Relaxed structures: GaAl3Sb2As2

In GaAl3Sb2As2, every Ga atom was replaced by B or In. Each began in the structure of GaAl3Sb2As2, and the atoms and the lattice relaxed within its symmetry.

GaAl3Sb2As2 (Amm2), relaxed in PBE (Quantum ESPRESSO):
{"group": "Amm2", "cell": {"a": 4.23, "b": 8.459, "c": 11.959}, "sites": [["Al", "2a", 0, 0, 0.0098], ["Al", "4e", 0.5, 0.2489, 0.7408], ["As", "4d", 0, 0.2499, 0.1255], ["Ga", "2a", 0, 0, 0.5077], ["Sb", "2b", 0.5, 0, 0.3741], ["Sb", "2b", 0.5, 0, 0.8757]]}

GaAl3Sb2As2 (Amm2), relaxed in r2SCAN+D3(BJ) (VASP):
{"group": "Amm2", "cell": {"a": 4.17, "b": 8.339, "c": 11.798}, "sites": [["Al", "2a", 0, 0, 0.0103], ["Al", "4e", 0.5, 0.2489, 0.7402], ["As", "4d", 0, 0.2496, 0.6253], ["Ga", "2a", 0, 0, 0.5081], ["Sb", "2b", 0.5, 0, 0.3749], ["Sb", "2b", 0.5, 0, 0.8757]]}

GaAl3Sb2As2 (Amm2), relaxed in PBE+D4 (CP2K):
{"group": "Amm2", "cell": {"a": 4.187, "b": 8.371, "c": 11.828}, "sites": [["Al", "2a", 0, 0, 0.0097], ["Al", "4e", 0.5, 0.2491, 0.7407], ["As", "4d", 0, 0.2497, 0.1256], ["Ga", "2a", 0, 0, 0.5081], ["Sb", "2b", 0.5, 0, 0.3741], ["Sb", "2b", 0.5, 0, 0.8755]]}

BAl3Sb2As2 (Amm2), relaxed in PBE (Quantum ESPRESSO):
{"group": "Amm2", "cell": {"a": 4.062, "b": 8.121, "c": 11.596}, "sites": [["Al", "2a", 0, 0, 0.0146], ["Al", "4e", 0.5, 0.2466, 0.7393], ["As", "4d", 0, 0.2236, 0.6151], ["B", "2a", 0, 0, 0.5067], ["Sb", "2b", 0.5, 0, 0.3911], ["Sb", "2b", 0.5, 0, 0.879]]}

BAl3Sb2As2 (Amm2), relaxed in r2SCAN+D3(BJ) (VASP):
{"group": "Amm2", "cell": {"a": 4.014, "b": 8.03, "c": 11.469}, "sites": [["Al", "2a", 0, 0, 0.0151], ["Al", "4e", 0.5, 0.2464, 0.739], ["As", "4d", 0, 0.2245, 0.6155], ["B", "2a", 0, 0, 0.5069], ["Sb", "2b", 0.5, 0, 0.3902], ["Sb", "2b", 0.5, 0, 0.8789]]}

BAl3Sb2As2 (Amm2), relaxed in PBE+D4 (CP2K):
{"group": "Amm2", "cell": {"a": 4.027, "b": 8.05, "c": 11.472}, "sites": [["Al", "2a", 0, 0, 0.0156], ["Al", "4e", 0.5, 0.2463, 0.7393], ["As", "4d", 0, 0.2235, 0.6152], ["B", "2a", 0, 0, 0.5061], ["Sb", "2b", 0.5, 0, 0.3899], ["Sb", "2b", 0.5, 0, 0.8795]]}

InAl3Sb2As2 (Amm2), relaxed in PBE (Quantum ESPRESSO):
{"group": "Amm2", "cell": {"a": 4.291, "b": 8.623, "c": 12.166}, "sites": [["Al", "2a", 0, 0, 0.0088], ["Al", "4e", 0.5, 0.2497, 0.741], ["As", "4d", 0, 0.2394, 0.1298], ["In", "2a", 0, 0, 0.5098], ["Sb", "2b", 0.5, 0, 0.3652], ["Sb", "2b", 0.5, 0, 0.8745]]}

InAl3Sb2As2 (Amm2), relaxed in r2SCAN+D3(BJ) (VASP):
{"group": "Amm2", "cell": {"a": 4.231, "b": 8.507, "c": 12.003}, "sites": [["Al", "2a", 0, 0, 0.0093], ["Al", "4e", 0.5, 0.2495, 0.7405], ["As", "4d", 0, 0.2395, 0.1298], ["In", "2a", 0, 0, 0.5102], ["Sb", "2b", 0.5, 0, 0.3655], ["Sb", "2b", 0.5, 0, 0.8745]]}

InAl3Sb2As2 (Amm2), relaxed in PBE+D4 (CP2K):
{"group": "Amm2", "cell": {"a": 4.249, "b": 8.541, "c": 12.039}, "sites": [["Al", "2a", 0, 0, 0.0086], ["Al", "4e", 0.5, 0.2494, 0.7409], ["As", "4d", 0, 0.2387, 0.1301], ["In", "2a", 0, 0, 0.5103], ["Sb", "2b", 0.5, 0, 0.3649], ["Sb", "2b", 0.5, 0, 0.8744]]}

InAl3Sb2As2 (Amm2), held on the lattice of GaAl3Sb2As2, relaxed in PBEsol (VASP):
{"group": "Amm2", "cell": {"a": 4.188, "b": 8.37, "c": 11.834}, "sites": [["Al", "2a", 0, 0, 0.0094], ["Al", "4e", 0.5, 0.2483, 0.74], ["As", "4d", 0, 0.2399, 0.1301], ["In", "2a", 0, 0, 0.5099], ["Sb", "2b", 0.5, 0, 0.3654], ["Sb", "2b", 0.5, 0, 0.8752]]}

InAl3Sb2As2 (Amm2), held on the lattice of GaAl3Sb2As2, relaxed in PBE (Quantum ESPRESSO):
{"group": "Amm2", "cell": {"a": 4.23, "b": 8.458, "c": 11.96}, "sites": [["Al", "2a", 0, 0, 0.0087], ["Al", "4e", 0.5, 0.2489, 0.7405], ["As", "4d", 0, 0.2391, 0.1302], ["In", "2a", 0, 0, 0.5101], ["Sb", "2b", 0.5, 0, 0.365], ["Sb", "2b", 0.5, 0, 0.8748]]}

InAl3Sb2As2 (Amm2), held on the lattice of GaAl3Sb2As2, relaxed in r2SCAN+D3(BJ) (VASP):
{"group": "Amm2", "cell": {"a": 4.171, "b": 8.337, "c": 11.798}, "sites": [["Al", "2a", 0, 0, 0.0092], ["Al", "4e", 0.5, 0.2488, 0.7399], ["As", "4d", 0, 0.2391, 0.1302], ["In", "2a", 0, 0, 0.5104], ["Sb", "2b", 0.5, 0, 0.3654], ["Sb", "2b", 0.5, 0, 0.8748]]}

InAl3Sb2As2 (Amm2), held on the lattice of GaAl3Sb2As2, relaxed in PBE+D4 (CP2K):
{"group": "Amm2", "cell": {"a": 4.188, "b": 8.368, "c": 11.835}, "sites": [["Al", "2a", 0, 0, 0.0082], ["Al", "4e", 0.5, 0.2488, 0.7402], ["As", "4d", 0, 0.238, 0.1305], ["In", "2a", 0, 0, 0.5108], ["Sb", "2b", 0.5, 0, 0.3649], ["Sb", "2b", 0.5, 0, 0.8745]]}
